Computed properties of TiNbCuAl (P4mm)

This crystal was derived from TiTaCuAl (P4mm; itself made from TiAl by substitution) by replacing Ta by Nb.

How was it computed?
The geometry is from PBEsol (VASP, 500 eV cutoff) under symmetry constraints. Values from the machine-learned potential PET-OMat-S follow a separate relaxation.

Computing times, on virtual CPUs of a shared server
Method | k-points | One run
PBEsol (VASP) | 15×15×5 | 2.5 min on 1 CPU
PET-OMat-S | n/a | under 1 s on 1 CPU
One run is the wall time to compute the 4-atom cell from scratch, at fixed geometry with those k-points, plus any analysis of its bands, orbitals and charges, which differs between methods.

The density of states is a broadened average over interpolated bands, and can be 20% or more from the value at the Fermi level itself. The Fermi velocity is from interpolated bands, which at times puts it 10 to 20% too low.

Where are the atoms?
The crystal is tetragonal (P4mm). Its primitive cell in POSCAR format:
TiNbCuAl
1.0
2.7586 0 0
0 2.7586 0
0 0 7.9333
Al Ti Cu Nb
1 1 1 1
Direct
0 0 0.4967
0.5 0.5 0.2345
0 0 0.0062
0.5 0.5 0.7625

What does the calculation predict?
Property | Method and value
Formation energy (eV/atom) | PBEsol gives −0.181, PET-OMat-S gives −0.186
Volume per atom (Å³) | PBEsol gives 15.09, PET-OMat-S gives 15.62
Bulk modulus (GPa) | PET-OMat-S gives 128
Density of states at E_F (states/eV per atom) | PBEsol gives 0.89
Mean Fermi velocity (10⁵ m/s) | PBEsol gives 2.7

It has no band gap in PBEsol, and the states at the Fermi level are mainly Ti d and Nb d.

What is known of its stability?
At 0 K, PET-OMat-S finds no imaginary vibration in a supercell of 64 atoms.